Relaxed structures: NaLaO2

In NaLaO2, a fraction x of the La atoms was replaced by Lu. Every composition used one cell of 8 atoms with 2 of these sites, and the atoms and the lattice relaxed.

NaLuO2 (I41/amd), relaxed in PBE (Quantum ESPRESSO):
{"group": "I4_1/amd", "origin": 2, "cell": {"a": 4.516, "c": 9.988}, "sites": [["Lu", "4b", 0, 0.25, 0.375], ["Na", "4a", 0, 0.25, 0.875], ["O", "8e", 0, 0.25, 0.1539]]}
